Relaxed structures: Ag4LiI5

In Ag4LiI5, every Ag atom was replaced by Cu or In. Each began in the structure of Ag4LiI5, and the atoms and the lattice relaxed within its symmetry.

Ag4LiI5 (R-3m), relaxed in BEEF-vdW (VASP):
{"group": "R-3m", "cell": {"a": 4.398, "c": 53.877}, "sites": [["Ag", "6c", 0, 0, 0.2004], ["Ag", "6c", 0, 0, 0.3989], ["I", "3b", 0, 0, 0.5], ["I", "6c", 0, 0, 0.0992], ["I", "6c", 0, 0, 0.3019], ["Li", "3a", 0, 0, 0]]}

Ag4LiI5 (R-3m), relaxed in r2SCAN+SOC (our DFT code):
{"group": "R-3m", "cell": {"a": 4.326, "c": 52.854}, "sites": [["Ag", "6c", 0, 0, 0.2002], ["Ag", "6c", 0, 0, 0.3996], ["I", "3b", 0, 0, 0.5], ["I", "6c", 0, 0, 0.0996], ["I", "6c", 0, 0, 0.3009], ["Li", "3a", 0, 0, 0]]}

Ag4LiI5 (R-3m), relaxed in HSE06 (our DFT code):
{"group": "R-3m", "cell": {"a": 4.336, "c": 53.007}, "sites": [["Ag", "6c", 0, 0, 0.2003], ["Ag", "6c", 0, 0, 0.3991], ["I", "3b", 0, 0, 0.5], ["I", "6c", 0, 0, 0.0994], ["I", "6c", 0, 0, 0.3013], ["Li", "3a", 0, 0, 0]]}

Ag4LiI5 (R-3m), relaxed in HISS+SOC (our DFT code):
{"group": "R-3m", "cell": {"a": 4.335, "c": 53.026}, "sites": [["Ag", "6c", 0, 0, 0.2003], ["Ag", "6c", 0, 0, 0.399], ["I", "3b", 0, 0, 0.5], ["I", "6c", 0, 0, 0.0994], ["I", "6c", 0, 0, 0.3013], ["Li", "3a", 0, 0, 0]]}

Cu4LiI5 (R-3m), unstable to distortion according to a learned potential, relaxed in PBEsol (our DFT code):
{"group": "R-3m", "cell": {"a": 3.994, "c": 49.015}, "sites": [["Cu", "6c", 0, 0, 0.1993], ["Cu", "6c", 0, 0, 0.402], ["I", "3b", 0, 0, 0.5], ["I", "6c", 0, 0, 0.1013], ["I", "6c", 0, 0, 0.297], ["Li", "3a", 0, 0, 0]]}

Cu4LiI5 (R-3m), unstable to distortion according to a learned potential, relaxed in BEEF-vdW (VASP):
{"group": "R-3m", "cell": {"a": 4.16, "c": 50.832}, "sites": [["Cu", "6c", 0, 0, 0.1996], ["Cu", "6c", 0, 0, 0.4013], ["I", "3b", 0, 0, 0.5], ["I", "6c", 0, 0, 0.1006], ["I", "6c", 0, 0, 0.2985], ["Li", "3a", 0, 0, 0]]}

Cu4LiI5 (R-3m), unstable to distortion according to a learned potential, relaxed in HSE06 (our DFT code):
{"group": "R-3m", "cell": {"a": 4.106, "c": 50.249}, "sites": [["Cu", "6c", 0, 0, 0.1996], ["Cu", "6c", 0, 0, 0.4011], ["I", "3b", 0, 0, 0.5], ["I", "6c", 0, 0, 0.1009], ["I", "6c", 0, 0, 0.298], ["Li", "3a", 0, 0, 0]]}

In4LiI5 (R-3m), relaxed in PBEsol (our DFT code):
{"group": "R-3m", "cell": {"a": 4.612, "c": 59.68}, "sites": [["I", "3b", 0, 0, 0.5], ["I", "6c", 0, 0, 0.0968], ["I", "6c", 0, 0, 0.3073], ["In", "6c", 0, 0, 0.2016], ["In", "6c", 0, 0, 0.3952], ["Li", "3a", 0, 0, 0]]}

In4LiI5 (R-3m), relaxed in BEEF-vdW (VASP):
{"group": "R-3m", "cell": {"a": 4.824, "c": 62.586}, "sites": [["I", "3b", 0, 0, 0.5], ["I", "6c", 0, 0, 0.0964], ["I", "6c", 0, 0, 0.308], ["In", "6c", 0, 0, 0.2018], ["In", "6c", 0, 0, 0.3945], ["Li", "3a", 0, 0, 0]]}

In4LiI5 (R-3m), relaxed in r2SCAN+SOC (our DFT code):
{"group": "R-3m", "cell": {"a": 4.709, "c": 61.389}, "sites": [["I", "3b", 0, 0, 0.5], ["I", "6c", 0, 0, 0.0968], ["I", "6c", 0, 0, 0.3072], ["In", "6c", 0, 0, 0.2016], ["In", "6c", 0, 0, 0.3952], ["Li", "3a", 0, 0, 0]]}

In4LiI5 (R-3m), relaxed in HSE06 (our DFT code):
{"group": "R-3m", "cell": {"a": 4.757, "c": 61.244}, "sites": [["I", "3b", 0, 0, 0.5], ["I", "6c", 0, 0, 0.0966], ["I", "6c", 0, 0, 0.3075], ["In", "6c", 0, 0, 0.2017], ["In", "6c", 0, 0, 0.3949], ["Li", "3a", 0, 0, 0]]}

In4LiI5 (R-3m), relaxed in HISS+SOC (our DFT code):
{"group": "R-3m", "cell": {"a": 4.729, "c": 60.999}, "sites": [["I", "3b", 0, 0, 0.5], ["I", "6c", 0, 0, 0.0966], ["I", "6c", 0, 0, 0.3075], ["In", "6c", 0, 0, 0.2017], ["In", "6c", 0, 0, 0.3949], ["Li", "3a", 0, 0, 0]]}

In4LiI5 (R-3m), held on the lattice of Ag4LiI5, relaxed in r2SCAN (our DFT code):
{"group": "R-3m", "cell": {"a": 4.326, "c": 52.839}, "sites": [["I", "3b", 0, 0, 0.5], ["I", "6c", 0, 0, 0.0966], ["I", "6c", 0, 0, 0.3077], ["In", "6c", 0, 0, 0.2017], ["In", "6c", 0, 0, 0.395], ["Li", "3a", 0, 0, 0]]}

In4LiI5 (R-3m), held on the lattice of Ag4LiI5, relaxed in PBEsol (our DFT code):
{"group": "R-3m", "cell": {"a": 4.235, "c": 51.532}, "sites": [["I", "3b", 0, 0, 0.5], ["I", "6c", 0, 0, 0.0964], ["I", "6c", 0, 0, 0.308], ["In", "6c", 0, 0, 0.2017], ["In", "6c", 0, 0, 0.3948], ["Li", "3a", 0, 0, 0]]}

In4LiI5 (R-3m), held on the lattice of Ag4LiI5, relaxed in BEEF-vdW (VASP):
{"group": "R-3m", "cell": {"a": 4.4, "c": 53.871}, "sites": [["I", "3b", 0, 0, 0.5], ["I", "6c", 0, 0, 0.0963], ["I", "6c", 0, 0, 0.3082], ["In", "6c", 0, 0, 0.2018], ["In", "6c", 0, 0, 0.3945], ["Li", "3a", 0, 0, 0]]}

In4LiI5 (R-3m), held on the lattice of Ag4LiI5, relaxed in HSE06 (our DFT code):
{"group": "R-3m", "cell": {"a": 4.337, "c": 52.998}, "sites": [["I", "3b", 0, 0, 0.5], ["I", "6c", 0, 0, 0.0963], ["I", "6c", 0, 0, 0.3081], ["In", "6c", 0, 0, 0.2018], ["In", "6c", 0, 0, 0.3946], ["Li", "3a", 0, 0, 0]]}
